Relaxed structures: Ga8P6AsSb

One point defect at a time was put into Ga8P6AsSb: P vacancy (site 3 of 3); Ga-on-P antisite (site 3 of 3); Ga vacancy (next to 3 P and 1 Sb). The perfect cell has 32 atoms. Its lattice was held, and the atoms relaxed.

Ga8P6AsSb (Amm2), relaxed in PBEsol:
{"group": "Amm2", "cell": {"a": 7.846, "b": 7.853, "c": 11.096}, "sites": [["As", "2a", 0, 0, 0.3746], ["Ga", "4c", 0.2371, 0, 0.5099], ["Ga", "4c", 0.2495, 0, 0.9991], ["Ga", "4d", 0, 0.2464, 0.7499], ["Ga", "4e", 0.5, 0.2347, 0.7413], ["P", "2a", 0, 0, 0.875], ["P", "2b", 0.5, 0, 0.8743], ["P", "8f", 0.2462, 0.2497, 0.1251], ["Sb", "2b", 0.5, 0, 0.3751]]}

A neutral P vacancy (site 3 of 3) in Ga8P6AsSb (Amm2), 32-atom cell, relaxed in r2SCAN:
{"group": "Imm2", "cell": {"a": 7.872, "b": 15.733, "c": 11.126}, "sites": [["As", "4d", 0, 0.2485, 0.6294], ["Ga", "4c", 0.1831, 0.5, 0.2605], ["Ga", "4c", 0.2335, 0, 0.2563], ["Ga", "4d", 0, 0.1248, 0.9968], ["Ga", "4d", 0, 0.1269, 0.4985], ["Ga", "4d", 0, 0.3658, 0.4944], ["Ga", "4d", 0, 0.3703, 0.9857], ["Ga", "8e", 0.2434, 0.2514, 0.2503], ["P", "2a", 0, 0, 0.123], ["P", "4d", 0, 0.2521, 0.1213], ["P", "8e", 0.2425, 0.1262, 0.3736], ["P", "8e", 0.2455, 0.3731, 0.3756], ["Sb", "2a", 0, 0, 0.6428], ["Sb", "2b", 0, 0.5, 0.6249]]}

A neutral P vacancy (site 3 of 3) in Ga8P6AsSb (Amm2), 32-atom cell, relaxed in PBEsol:
{"group": "Imm2", "cell": {"a": 7.853, "b": 15.693, "c": 11.096}, "sites": [["As", "4d", 0, 0.2486, 0.6295], ["Ga", "4c", 0.1804, 0.5, 0.2582], ["Ga", "4c", 0.2336, 0, 0.2565], ["Ga", "4d", 0, 0.1244, 0.9958], ["Ga", "4d", 0, 0.1262, 0.4992], ["Ga", "4d", 0, 0.3658, 0.4934], ["Ga", "4d", 0, 0.3715, 0.988], ["Ga", "8e", 0.2433, 0.2509, 0.2507], ["P", "2a", 0, 0, 0.1228], ["P", "4d", 0, 0.2515, 0.1211], ["P", "8e", 0.2429, 0.1259, 0.3745], ["P", "8e", 0.2456, 0.3735, 0.3744], ["Sb", "2a", 0, 0, 0.6455], ["Sb", "2b", 0, 0.5, 0.6243]]}

A neutral Ga-on-P antisite (site 3 of 3) in Ga8P6AsSb (Amm2), 32-atom cell, relaxed in r2SCAN:
{"group": "Imm2", "cell": {"a": 7.872, "b": 15.733, "c": 11.126}, "sites": [["As", "4d", 0, 0.2518, 0.6267], ["Ga", "2a", 0, 0, 0.1177], ["Ga", "4c", 0.2285, 0, 0.2686], ["Ga", "4c", 0.2333, 0.5, 0.2577], ["Ga", "4d", 0, 0.126, 0.9912], ["Ga", "4d", 0, 0.1325, 0.4926], ["Ga", "4d", 0, 0.3693, 0.4888], ["Ga", "4d", 0, 0.3732, 0.0053], ["Ga", "8e", 0.2436, 0.2476, 0.2483], ["P", "2b", 0, 0.5, 0.1253], ["P", "4d", 0, 0.2469, 0.1232], ["P", "8e", 0.2475, 0.3715, 0.3706], ["P", "8e", 0.2476, 0.372, 0.8796], ["Sb", "2a", 0, 0, 0.6259], ["Sb", "2b", 0, 0.5, 0.6286]]}

A neutral Ga-on-P antisite (site 3 of 3) in Ga8P6AsSb (Amm2), 32-atom cell, relaxed in PBEsol:
{"group": "Imm2", "cell": {"a": 7.853, "b": 15.693, "c": 11.096}, "sites": [["As", "4d", 0, 0.248, 0.6273], ["Ga", "2b", 0, 0.5, 0.1169], ["Ga", "4c", 0.2265, 0.5, 0.2683], ["Ga", "4c", 0.2328, 0, 0.2578], ["Ga", "4d", 0, 0.1269, 0.0056], ["Ga", "4d", 0, 0.1303, 0.4888], ["Ga", "4d", 0, 0.3672, 0.4923], ["Ga", "4d", 0, 0.374, 0.9907], ["Ga", "8e", 0.2429, 0.2526, 0.2484], ["P", "2a", 0, 0, 0.125], ["P", "4d", 0, 0.2535, 0.1229], ["P", "8e", 0.2472, 0.1279, 0.8797], ["P", "8e", 0.2475, 0.1285, 0.3705], ["Sb", "2a", 0, 0, 0.6301], ["Sb", "2b", 0, 0.5, 0.6259]]}

A neutral Ga vacancy (next to 3 P and 1 Sb) in Ga8P6AsSb (Amm2), 32-atom cell, relaxed in r2SCAN:
31
Lattice="0 -7.8719 0 7.8666 -3.9359 5.5628 -7.8666 3.9359 5.5628" pbc="T T T"
P -1.938 -5.834 1.43
P -1.977 -1.755 1.568
Ga 0.019 -5.828 2.79
Ga 0.064 -1.978 2.762
Sb -3.933 -0.64 3.598
Sb 3.933 -7.851 4.202
As 0.092 -7.832 4.198
P -3.933 -3.944 4.165
P -0.01 -3.901 4.186
P 3.933 -3.913 4.205
Ga -5.848 -3.992 5.543
Ga -2.019 -3.992 5.543
Ga -5.931 -0.125 5.517
Ga -1.936 -0.125 5.517
Ga 1.932 -3.863 5.582
Ga 5.934 -3.863 5.582
Ga 1.936 -7.708 5.858
Ga 5.931 -7.708 5.858
P -1.991 -6.004 6.872
P -5.908 -2.004 6.939
P -1.958 -2.004 6.939
P -5.876 1.867 6.872
P 1.938 -1.898 6.993
P 1.977 -5.691 7.131
Ga 3.933 -9.811 8.331
Ga -0.064 -5.914 8.325
Ga -3.933 -1.822 8.267
Ga -3.933 1.831 8.251
Ga -0.019 -1.892 8.353
P 0.01 -7.837 9.749
As -0.092 -3.896 9.761

A neutral Ga vacancy (next to 3 P and 1 Sb) in Ga8P6AsSb (Amm2), 32-atom cell, relaxed in PBEsol:
31
Lattice="0 -7.8528 0 7.8463 -3.9264 5.5481 -7.8463 3.9264 5.5481" pbc="T T T"
P -1.941 -5.833 1.441
P -1.991 -1.754 1.574
Ga 0.065 -1.973 2.746
Ga -3.923 -5.886 2.803
Ga 0.022 -5.811 2.785
Sb -3.923 -0.726 3.562
P -3.923 -3.888 4.129
As 0.099 -7.816 4.188
Sb 3.923 -7.835 4.19
P -0.01 -3.886 4.177
P 3.923 -3.9 4.196
Ga -5.829 -3.965 5.525
Ga -2.017 -3.965 5.525
Ga -5.9 -0.112 5.489
Ga -1.946 -0.112 5.489
Ga 1.93 -3.857 5.569
Ga 5.916 -3.857 5.569
Ga 1.934 -7.697 5.86
Ga 5.912 -7.697 5.86
P -1.988 -5.979 6.84
P -5.859 1.874 6.84
P -5.892 -1.987 6.919
P -1.955 -1.987 6.919
P 1.941 -1.906 6.989
P 1.991 -5.681 7.122
Ga -3.923 -1.812 8.246
Ga -3.923 1.828 8.221
Ga -0.065 -5.9 8.294
Ga -0.022 -1.885 8.333
P 0.01 -7.813 9.725
As -0.099 -3.89 9.736
